Tetragonal InGa3Te4 from first principles

InGa3Te4 was modelled from InTe (I4/mcm) by replacing 75% of the In by Ga in an ordered pattern.

Method
We optimised the atoms and lattice with plane-wave PBE in GPAW, keeping the symmetry. We then ran mBJ (VASP) on the result. For comparison we relaxed it with the machine-learned potential MACE-MPA-0.

Computing times, on virtual CPUs of a shared server
Method | k-points | One run
PBE (GPAW) | 5×5×5 | 81 s on 2 CPUs
mBJ (VASP) | 5×5×5 | not given
MACE-MPA-0 | n/a | under 1 s on 1 CPU
One run is the wall time to compute the 8-atom cell from scratch, at fixed geometry with those k-points, plus any analysis of its bands, orbitals and charges, which differs between methods.

A machine-learned potential finds that this structure, once disturbed, distorts and gains at least 9 meV per atom. Spin-orbit coupling is left out of the properties listed below, though the crystal holds Te.

Structure
The crystal is tetragonal (I422). Its primitive cell in JSON:
{"lattice_angstrom": [[-4.1871, 4.1871, 3.3817], [4.1871, -4.1871, 3.3817], [4.1871, 4.1871, -3.3817]], "species": ["Ga", "Ga", "Ga", "In", "Te", "Te", "Te", "Te"], "fractional": [[0.75, 0.75, 0.0], [0.25, 0.75, 0.5], [0.75, 0.25, 0.5], [0.25, 0.25, 0.0], [0.6758, 0.1758, 0.8515], [0.1758, 0.3242, 0.5], [0.8242, 0.6758, 0.5], [0.3242, 0.8242, 0.1485]]}

Stability
At 0 K, PBE finds it unstable, with imaginary vibration at the zone centre (down to 62i cm⁻¹).

Properties
Band gap (eV): PBE gives 0.00, mBJ gives 0.14
Formation energy (eV/atom): PBE gives −0.271, MACE-MPA-0 gives −0.305
Volume per atom (Å³): PBE gives 29.64, MACE-MPA-0 gives 29.93

It has no band gap in PBE. Local-orbital LDA in the program CP2K disagrees on the volume per atom, giving 27.12 Å³.